Relaxed structures: TiRuPb

In TiRuPb at 2 GPa, every Ru atom was replaced by Fe or Ir. Each began in the structure of TiRuPb, and the atoms and the lattice relaxed at 2 GPa within its symmetry.

TiFePb (P-62m), at 2 GPa, spin-polarized, relaxed in PBEsol (GPAW):
{"group": "P-62m", "cell": {"a": 7.273, "c": 3.295}, "sites": [["Fe", "3f", 0, 0.2845, 0], ["Pb", "1b", 0, 0, 0.5], ["Pb", "2c", "1/3", "2/3", 0], ["Ti", "3g", 0, 0.6134, 0.5]]}

TiIrPb (P-62m), at 2 GPa, relaxed in PBEsol (GPAW):
{"group": "P-62m", "cell": {"a": 6.76, "c": 4.158}, "sites": [["Ir", "3f", 0, 0.2435, 0], ["Pb", "1b", 0, 0, 0.5], ["Pb", "2c", "1/3", "2/3", 0], ["Ti", "3g", 0, 0.5577, 0.5]]}
